Relaxed structures: NbW3Si8

In NbW3Si8, one Si atom in 32 (site 4 of 4) was replaced by Zn, As or Sb. All runs used one cell of 48 atoms, in which the atoms and the lattice relaxed.

NbW3Si8 (P4/mmm), relaxed in PBEsol:
{"group": "P4/mmm", "cell": {"a": 3.212, "c": 15.834}, "sites": [["Nb", "1c", 0.5, 0.5, 0], ["Si", "2g", 0, 0, 0.086], ["Si", "2g", 0, 0, 0.4179], ["Si", "2h", 0.5, 0.5, 0.1696], ["Si", "2h", 0.5, 0.5, 0.3343], ["W", "1d", 0.5, 0.5, 0.5], ["W", "2g", 0, 0, 0.2535]]}

NbW3Si8 (P4/mmm), relaxed in r2SCAN+SOC:
{"group": "P4/mmm", "cell": {"a": 3.222, "c": 15.817}, "sites": [["Nb", "1c", 0.5, 0.5, 0], ["Si", "2g", 0, 0, 0.0864], ["Si", "2g", 0, 0, 0.4182], ["Si", "2h", 0.5, 0.5, 0.1701], ["Si", "2h", 0.5, 0.5, 0.3344], ["W", "1d", 0.5, 0.5, 0.5], ["W", "2g", 0, 0, 0.2538]]}

Zn substituting for Si (site 4 of 4) in NbW3Si8 (P4/mmm), 1 in 32, relaxed in r2SCAN:
{"group": "I4mm", "cell": {"a": 6.436, "c": 31.827}, "sites": [["Nb", "8c", 0.2453, 0.2453, 0.0011], ["Si", "2a", 0, 0, 0.0444], ["Si", "2a", 0, 0, 0.2092], ["Si", "2a", 0, 0, 0.2907], ["Si", "2a", 0, 0, 0.5425], ["Si", "2a", 0, 0, 0.7091], ["Si", "2a", 0, 0, 0.7907], ["Si", "2a", 0, 0, 0.9558], ["Si", "4b", 0, 0.5, 0.0442], ["Si", "4b", 0, 0.5, 0.2092], ["Si", "4b", 0, 0.5, 0.2907], ["Si", "4b", 0, 0.5, 0.4563], ["Si", "8c", 0.247, 0.247, 0.4145], ["Si", "8c", 0.2497, 0.2497, 0.5856], ["Si", "8c", 0.2499, 0.2499, 0.1675], ["Si", "8c", 0.2499, 0.2499, 0.8325], ["W", "2a", 0, 0, 0.1273], ["W", "2a", 0, 0, 0.3713], ["W", "2a", 0, 0, 0.627], ["W", "2a", 0, 0, 0.8728], ["W", "4b", 0, 0.5, 0.1273], ["W", "4b", 0, 0.5, 0.3725], ["W", "8c", 0.2498, 0.2498, 0.7498], ["Zn", "2a", 0, 0, 0.4551]]}

Zn substituting for Si (site 4 of 4) in NbW3Si8 (P4/mmm), 1 in 32, relaxed in PBEsol:
{"group": "I4mm", "cell": {"a": 6.415, "c": 31.843}, "sites": [["Nb", "8c", 0.2455, 0.2455, 0.001], ["Si", "2a", 0, 0, 0.0442], ["Si", "2a", 0, 0, 0.2091], ["Si", "2a", 0, 0, 0.2907], ["Si", "2a", 0, 0, 0.5423], ["Si", "2a", 0, 0, 0.709], ["Si", "2a", 0, 0, 0.7908], ["Si", "2a", 0, 0, 0.956], ["Si", "4b", 0, 0.5, 0.0439], ["Si", "4b", 0, 0.5, 0.209], ["Si", "4b", 0, 0.5, 0.2908], ["Si", "4b", 0, 0.5, 0.4565], ["Si", "8c", 0.2469, 0.2469, 0.4149], ["Si", "8c", 0.2497, 0.2497, 0.5853], ["Si", "8c", 0.2498, 0.2498, 0.8325], ["Si", "8c", 0.2499, 0.2499, 0.1674], ["W", "2a", 0, 0, 0.1272], ["W", "2a", 0, 0, 0.3715], ["W", "2a", 0, 0, 0.6269], ["W", "2a", 0, 0, 0.8729], ["W", "4b", 0, 0.5, 0.1272], ["W", "4b", 0, 0.5, 0.3727], ["W", "8c", 0.2498, 0.2498, 0.7498], ["Zn", "2a", 0, 0, 0.4553]]}

Zn substituting for Si (site 4 of 4) in NbW3Si8 (P4/mmm), 1 in 32, relaxed in r2SCAN+SOC:
{"group": "I4mm", "cell": {"a": 6.436, "c": 31.813}, "sites": [["Nb", "8c", 0.2453, 0.2453, 0.0011], ["Si", "2a", 0, 0, 0.0444], ["Si", "2a", 0, 0, 0.2092], ["Si", "2a", 0, 0, 0.2907], ["Si", "2a", 0, 0, 0.5425], ["Si", "2a", 0, 0, 0.7091], ["Si", "2a", 0, 0, 0.7907], ["Si", "2a", 0, 0, 0.9558], ["Si", "4b", 0, 0.5, 0.0442], ["Si", "4b", 0, 0.5, 0.2092], ["Si", "4b", 0, 0.5, 0.2907], ["Si", "4b", 0, 0.5, 0.4563], ["Si", "8c", 0.2471, 0.2471, 0.4146], ["Si", "8c", 0.2497, 0.2497, 0.5856], ["Si", "8c", 0.2499, 0.2499, 0.1675], ["Si", "8c", 0.2499, 0.2499, 0.8325], ["W", "2a", 0, 0, 0.1274], ["W", "2a", 0, 0, 0.3713], ["W", "2a", 0, 0, 0.627], ["W", "2a", 0, 0, 0.8728], ["W", "4b", 0, 0.5, 0.1274], ["W", "4b", 0, 0.5, 0.3725], ["W", "8c", 0.2498, 0.2498, 0.7498], ["Zn", "2a", 0, 0, 0.4551]]}

As substituting for Si (site 4 of 4) in NbW3Si8 (P4/mmm), 1 in 32, relaxed in r2SCAN:
{"group": "I4mm", "cell": {"a": 6.456, "c": 31.642}, "sites": [["As", "2a", 0, 0, 0.4575], ["Nb", "8c", 0.2494, 0.2494, 0.4999], ["Si", "2a", 0, 0, 0.0435], ["Si", "2a", 0, 0, 0.2091], ["Si", "2a", 0, 0, 0.2908], ["Si", "2a", 0, 0, 0.5451], ["Si", "2a", 0, 0, 0.7092], ["Si", "2a", 0, 0, 0.7907], ["Si", "2a", 0, 0, 0.9577], ["Si", "4b", 0, 0.5, 0.0431], ["Si", "4b", 0, 0.5, 0.2091], ["Si", "4b", 0, 0.5, 0.2908], ["Si", "4b", 0, 0.5, 0.4572], ["Si", "8c", 0.2445, 0.2445, 0.9143], ["Si", "8c", 0.249, 0.249, 0.3326], ["Si", "8c", 0.2495, 0.2495, 0.0852], ["Si", "8c", 0.25, 0.25, 0.6672], ["W", "2a", 0, 0, 0.1269], ["W", "2a", 0, 0, 0.3729], ["W", "2a", 0, 0, 0.6271], ["W", "2a", 0, 0, 0.8727], ["W", "4b", 0, 0.5, 0.1268], ["W", "4b", 0, 0.5, 0.3731], ["W", "8c", 0.25, 0.25, 0.75]]}

As substituting for Si (site 4 of 4) in NbW3Si8 (P4/mmm), 1 in 32, relaxed in PBEsol:
{"group": "I4mm", "cell": {"a": 6.434, "c": 31.663}, "sites": [["As", "2a", 0, 0, 0.4576], ["Nb", "8c", 0.2494, 0.2494, 0.4999], ["Si", "2a", 0, 0, 0.0433], ["Si", "2a", 0, 0, 0.209], ["Si", "2a", 0, 0, 0.291], ["Si", "2a", 0, 0, 0.5448], ["Si", "2a", 0, 0, 0.709], ["Si", "2a", 0, 0, 0.7909], ["Si", "2a", 0, 0, 0.9578], ["Si", "4b", 0, 0.5, 0.043], ["Si", "4b", 0, 0.5, 0.2089], ["Si", "4b", 0, 0.5, 0.2909], ["Si", "4b", 0, 0.5, 0.4573], ["Si", "8c", 0.2449, 0.2449, 0.9147], ["Si", "8c", 0.2491, 0.2491, 0.3326], ["Si", "8c", 0.2495, 0.2495, 0.0849], ["Si", "8c", 0.25, 0.25, 0.6672], ["W", "2a", 0, 0, 0.1268], ["W", "2a", 0, 0, 0.373], ["W", "2a", 0, 0, 0.627], ["W", "2a", 0, 0, 0.8729], ["W", "4b", 0, 0.5, 0.1267], ["W", "4b", 0, 0.5, 0.3732], ["W", "8c", 0.25, 0.25, 0.75]]}

As substituting for Si (site 4 of 4) in NbW3Si8 (P4/mmm), 1 in 32, relaxed in r2SCAN+SOC:
{"group": "I4mm", "cell": {"a": 6.456, "c": 31.628}, "sites": [["As", "2a", 0, 0, 0.4575], ["Nb", "8c", 0.2494, 0.2494, 0.4999], ["Si", "2a", 0, 0, 0.0435], ["Si", "2a", 0, 0, 0.2091], ["Si", "2a", 0, 0, 0.2908], ["Si", "2a", 0, 0, 0.5451], ["Si", "2a", 0, 0, 0.7092], ["Si", "2a", 0, 0, 0.7907], ["Si", "2a", 0, 0, 0.9578], ["Si", "4b", 0, 0.5, 0.0431], ["Si", "4b", 0, 0.5, 0.2091], ["Si", "4b", 0, 0.5, 0.2908], ["Si", "4b", 0, 0.5, 0.4572], ["Si", "8c", 0.2445, 0.2445, 0.9143], ["Si", "8c", 0.249, 0.249, 0.3326], ["Si", "8c", 0.2495, 0.2495, 0.0851], ["Si", "8c", 0.25, 0.25, 0.6672], ["W", "2a", 0, 0, 0.1269], ["W", "2a", 0, 0, 0.3729], ["W", "2a", 0, 0, 0.6271], ["W", "2a", 0, 0, 0.8727], ["W", "4b", 0, 0.5, 0.1268], ["W", "4b", 0, 0.5, 0.3731], ["W", "8c", 0.25, 0.25, 0.75]]}

Sb substituting for Si (site 4 of 4) in NbW3Si8 (P4/mmm), 1 in 32, relaxed in r2SCAN:
{"group": "I4mm", "cell": {"a": 6.475, "c": 31.766}, "sites": [["Nb", "8c", 0.2463, 0.2463, 0.0011], ["Sb", "2a", 0, 0, 0.4564], ["Si", "2a", 0, 0, 0.0446], ["Si", "2a", 0, 0, 0.2091], ["Si", "2a", 0, 0, 0.2901], ["Si", "2a", 0, 0, 0.5455], ["Si", "2a", 0, 0, 0.7091], ["Si", "2a", 0, 0, 0.7902], ["Si", "2a", 0, 0, 0.9578], ["Si", "4b", 0, 0.5, 0.0439], ["Si", "4b", 0, 0.5, 0.2091], ["Si", "4b", 0, 0.5, 0.2904], ["Si", "4b", 0, 0.5, 0.4575], ["Si", "8c", 0.2407, 0.2407, 0.9134], ["Si", "8c", 0.2488, 0.2488, 0.332], ["Si", "8c", 0.2493, 0.2493, 0.0858], ["Si", "8c", 0.25, 0.25, 0.1674], ["W", "2a", 0, 0, 0.1275], ["W", "2a", 0, 0, 0.3711], ["W", "2a", 0, 0, 0.6273], ["W", "2a", 0, 0, 0.8719], ["W", "4b", 0, 0.5, 0.1273], ["W", "4b", 0, 0.5, 0.3728], ["W", "8c", 0.2498, 0.2498, 0.7498]]}

Sb substituting for Si (site 4 of 4) in NbW3Si8 (P4/mmm), 1 in 32, relaxed in PBEsol:
{"group": "I4mm", "cell": {"a": 6.453, "c": 31.785}, "sites": [["Nb", "8c", 0.2463, 0.2463, 0.0011], ["Sb", "2a", 0, 0, 0.4566], ["Si", "2a", 0, 0, 0.0444], ["Si", "2a", 0, 0, 0.209], ["Si", "2a", 0, 0, 0.2902], ["Si", "2a", 0, 0, 0.5453], ["Si", "2a", 0, 0, 0.709], ["Si", "2a", 0, 0, 0.7904], ["Si", "2a", 0, 0, 0.958], ["Si", "4b", 0, 0.5, 0.0437], ["Si", "4b", 0, 0.5, 0.209], ["Si", "4b", 0, 0.5, 0.2906], ["Si", "4b", 0, 0.5, 0.4576], ["Si", "8c", 0.2407, 0.2407, 0.9137], ["Si", "8c", 0.2489, 0.2489, 0.332], ["Si", "8c", 0.2493, 0.2493, 0.0855], ["Si", "8c", 0.25, 0.25, 0.1673], ["W", "2a", 0, 0, 0.1274], ["W", "2a", 0, 0, 0.3713], ["W", "2a", 0, 0, 0.6272], ["W", "2a", 0, 0, 0.872], ["W", "4b", 0, 0.5, 0.1272], ["W", "4b", 0, 0.5, 0.3729], ["W", "8c", 0.2498, 0.2498, 0.7498]]}

Sb substituting for Si (site 4 of 4) in NbW3Si8 (P4/mmm), 1 in 32, relaxed in r2SCAN+SOC:
{"group": "I4mm", "cell": {"a": 6.476, "c": 31.751}, "sites": [["Nb", "8c", 0.2463, 0.2463, 0.0011], ["Sb", "2a", 0, 0, 0.4564], ["Si", "2a", 0, 0, 0.0445], ["Si", "2a", 0, 0, 0.2091], ["Si", "2a", 0, 0, 0.2901], ["Si", "2a", 0, 0, 0.5455], ["Si", "2a", 0, 0, 0.7091], ["Si", "2a", 0, 0, 0.7902], ["Si", "2a", 0, 0, 0.9578], ["Si", "4b", 0, 0.5, 0.0439], ["Si", "4b", 0, 0.5, 0.2091], ["Si", "4b", 0, 0.5, 0.2904], ["Si", "4b", 0, 0.5, 0.4575], ["Si", "8c", 0.2406, 0.2406, 0.9134], ["Si", "8c", 0.2488, 0.2488, 0.3319], ["Si", "8c", 0.2493, 0.2493, 0.0858], ["Si", "8c", 0.25, 0.25, 0.1674], ["W", "2a", 0, 0, 0.1275], ["W", "2a", 0, 0, 0.3711], ["W", "2a", 0, 0, 0.6273], ["W", "2a", 0, 0, 0.8719], ["W", "4b", 0, 0.5, 0.1273], ["W", "4b", 0, 0.5, 0.3728], ["W", "8c", 0.2498, 0.2498, 0.7498]]}
